Relaxed structures: WMoSeTe3

Biaxial strain was applied to WMoSeTe3 in the (001) plane. Positive strain is tensile. Indices refer to the conventional cell of the ordered crystal (Pm). The atoms and the rest of the lattice relaxed, so that the only stress is the imposed one.

WMoSeTe3 (Pm), -1% biaxial strain in the (001) plane, relaxed in PBE+D3(BJ) (VASP):
{"group": "Pm", "cell": {"a": 6.093, "b": 3.396, "c": 13.5, "beta": 90.22}, "sites": [["Mo", "1a", 0.69, 0, 0.5057], ["Mo", "1b", 0.8244, 0.5, 0.0085], ["Se", "1a", 0.0756, 0, 0.5986], ["Se", "1b", 0.9192, 0.5, 0.4015], ["Te", "1a", 0.4172, 0, 0.3469], ["Te", "1a", 0.5752, 0, 0.8908], ["Te", "1a", 0.9292, 0, 0.1579], ["Te", "1b", 0.0776, 0.5, 0.8419], ["Te", "1b", 0.4319, 0.5, 0.1091], ["Te", "1b", 0.5762, 0.5, 0.653], ["W", "1a", 0.1818, 0, 0.9914], ["W", "1b", 0.3018, 0.5, 0.4946]]}

WMoSeTe3 (Pm), +1% biaxial strain in the (001) plane, relaxed in PBE+D3(BJ) (VASP):
{"group": "Pm", "cell": {"a": 6.216, "b": 3.465, "c": 13.105, "beta": 90.37}, "sites": [["Mo", "1a", 0.6924, 0, 0.5057], ["Mo", "1b", 0.8245, 0.5, 0.0089], ["Se", "1a", 0.0775, 0, 0.5985], ["Se", "1b", 0.9199, 0.5, 0.4014], ["Te", "1a", 0.4179, 0, 0.3448], ["Te", "1a", 0.5741, 0, 0.892], ["Te", "1a", 0.9291, 0, 0.1609], ["Te", "1b", 0.076, 0.5, 0.8392], ["Te", "1b", 0.4307, 0.5, 0.1078], ["Te", "1b", 0.5769, 0.5, 0.655], ["W", "1a", 0.1795, 0, 0.9913], ["W", "1b", 0.3015, 0.5, 0.4944]]}

WMoSeTe3 (Pm), +2% biaxial strain in the (001) plane, relaxed in PBE+D3(BJ) (VASP):
{"group": "Pm", "cell": {"a": 6.278, "b": 3.499, "c": 12.981, "beta": 90.31}, "sites": [["Mo", "1a", 0.6937, 0, 0.5056], ["Mo", "1b", 0.824, 0.5, 0.0089], ["Se", "1a", 0.0782, 0, 0.5982], ["Se", "1b", 0.9206, 0.5, 0.4017], ["Te", "1a", 0.4188, 0, 0.3447], ["Te", "1a", 0.5739, 0, 0.8924], ["Te", "1a", 0.9279, 0, 0.1613], ["Te", "1b", 0.0764, 0.5, 0.8387], ["Te", "1b", 0.4295, 0.5, 0.1073], ["Te", "1b", 0.5769, 0.5, 0.6552], ["W", "1a", 0.1788, 0, 0.9913], ["W", "1b", 0.3012, 0.5, 0.4946]]}

WMoSeTe3 (Pm), +2% biaxial strain in the (001) plane, other dimensions held, relaxed in PBE+D3(BJ) (VASP):
{"group": "Pm", "cell": {"a": 6.278, "b": 3.499, "c": 13.266, "beta": 90.17}, "sites": [["Mo", "1a", 0.6935, 0, 0.5055], ["Mo", "1b", 0.8235, 0.5, 0.0087], ["Se", "1a", 0.0788, 0, 0.5965], ["Se", "1b", 0.9212, 0.5, 0.4034], ["Te", "1a", 0.4198, 0, 0.3473], ["Te", "1a", 0.5741, 0, 0.8937], ["Te", "1a", 0.9267, 0, 0.1582], ["Te", "1b", 0.0769, 0.5, 0.842], ["Te", "1b", 0.4282, 0.5, 0.1062], ["Te", "1b", 0.5766, 0.5, 0.6525], ["W", "1a", 0.1785, 0, 0.9916], ["W", "1b", 0.3023, 0.5, 0.4945]]}
